Relaxed structures: MgTi2Ir2Co2Al

One point defect at a time was put into MgTi2Ir2Co2Al: Co-on-Mg antisite; Co vacancy. The perfect cell has 32 atoms. Its lattice was held, and the atoms relaxed.

MgTi2Ir2Co2Al (P-4m2), spin-polarized, relaxed in r2SCAN:
{"group": "P-4m2", "cell": {"a": 4.262, "c": 6.032}, "sites": [["Al", "1c", 0.5, 0.5, 0.5], ["Co", "2g", 0, 0.5, 0.2552], ["Ir", "2g", 0, 0.5, 0.7437], ["Mg", "1a", 0, 0, 0], ["Ti", "1b", 0.5, 0.5, 0], ["Ti", "1d", 0, 0, 0.5]]}

MgTi2Ir2Co2Al (P-4m2), spin-polarized, relaxed in PBEsol:
{"group": "P-4m2", "cell": {"a": 4.229, "c": 5.983}, "sites": [["Al", "1c", 0.5, 0.5, 0.5], ["Co", "2g", 0, 0.5, 0.2557], ["Ir", "2g", 0, 0.5, 0.7442], ["Mg", "1a", 0, 0, 0], ["Ti", "1b", 0.5, 0.5, 0], ["Ti", "1d", 0, 0, 0.5]]}

A neutral Co-on-Mg antisite in MgTi2Ir2Co2Al (P-4m2), 32-atom cell, spin-polarized, relaxed in r2SCAN:
{"group": "I-4m2", "cell": {"a": 8.523, "c": 12.064}, "sites": [["Al", "8h", 0.2497, 0.2503, 0.25], ["Co", "2b", 0, 0, 0.5], ["Co", "8i", 0, 0.2456, 0.6251], ["Co", "8i", 0, 0.2502, 0.128], ["Ir", "8i", 0, 0.2485, 0.3726], ["Ir", "8i", 0, 0.2503, 0.8715], ["Mg", "2a", 0, 0, 0], ["Mg", "4f", 0, 0.5, 0.0002], ["Ti", "2c", 0, 0.5, 0.25], ["Ti", "2d", 0, 0.5, 0.75], ["Ti", "4e", 0, 0, 0.252], ["Ti", "8g", 0.2477, 0.2477, 0.5]]}

A neutral Co-on-Mg antisite in MgTi2Ir2Co2Al (P-4m2), 32-atom cell, spin-polarized, relaxed in PBEsol:
{"group": "I-4m2", "cell": {"a": 8.457, "c": 11.967}, "sites": [["Al", "8h", 0.2497, 0.2503, 0.25], ["Co", "2b", 0, 0, 0.5], ["Co", "8i", 0, 0.2452, 0.6253], ["Co", "8i", 0, 0.2504, 0.1284], ["Ir", "8i", 0, 0.2481, 0.373], ["Ir", "8i", 0, 0.2504, 0.8717], ["Mg", "2a", 0, 0, 0], ["Mg", "4f", 0, 0.5, 0.0002], ["Ti", "2c", 0, 0.5, 0.25], ["Ti", "2d", 0, 0.5, 0.75], ["Ti", "4e", 0, 0, 0.2525], ["Ti", "8g", 0.247, 0.247, 0.5]]}
